Crystal record: Sc4IrCo2 (R-3m)

The starting structure is a calculated one from the Alexandria database (agm006015795).

Structure relaxed by r2SCAN in our DFT code. Also run on that structure: the hybrid HSE06 (our DFT code). Relaxed separately: PBEsol (our DFT code) and the machine-learned potential PET-OMat-S.

Computing times, on virtual CPUs of a shared AMD EPYC server
Method | k-points | One run
r2SCAN (our DFT code) | 9×9×9 | 62 s on 1 CPU
r2SCAN (VASP) | 9×9×9 | not given
PBEsol (our DFT code) | 9×9×9 | 39 s on 1 CPU
r2SCAN (our DFT code, second run) | 9×9×9 | 43 s on 1 CPU
HSE06 (our DFT code) | 9×9×9 | 53 s on 12 CPUs
PET-OMat-S | n/a | under 1 s on 1 CPU
One run is the wall time to compute the 7-atom cell from scratch, at fixed geometry with those k-points, plus any analysis of its bands, orbitals and charges, which differs between methods.

The properties listed below are for a state with no moment on Co. HSE06 tends to make a metal's bands too wide and its moments too large, so a GGA is often nearer to measurement. The density of states is a broadened average over interpolated bands, and can be 20% or more from the value at the Fermi level itself.

data_Sc4IrCo2
_symmetry_space_group_name_H-M 'R-3m'
_symmetry_Int_Tables_number 166
_cell_length_a 4.423
_cell_length_b 4.423
_cell_length_c 21.477
_cell_angle_alpha 90
_cell_angle_beta 90
_cell_angle_gamma 120
loop_
_atom_site_label
_atom_site_fract_x
_atom_site_fract_y
_atom_site_fract_z
Sc1 0 0 0.1276
Sc2 0 0 0.3795
Co1 0 0 0.2534
Ir1 0 0 0

At 0 K, PBEsol finds no imaginary vibration at the zone centre.

Property | Method and value
Formation energy (eV/atom) | r2SCAN gives −0.423, PBEsol gives −0.461, PET-OMat-S gives −0.466
Volume per atom (Å³) | r2SCAN gives 17.33, PBEsol gives 16.91, PET-OMat-S gives 17.70
Bulk modulus (GPa) | PBEsol gives 111, PET-OMat-S gives 99
Density of states at E_F (states/eV per atom) | r2SCAN gives 0.63, HSE06 gives 0.56, PBEsol gives 0.63
Shear modulus (GPa) | PBEsol gives 44, PET-OMat-S gives 37
Debye temperature from elasticity (K) | PBEsol gives 329, PET-OMat-S gives 304
Highest phonon at Γ (cm⁻¹) | PBEsol gives 275, PET-OMat-S gives 266

It has no band gap in r2SCAN. It has none in HSE06 either.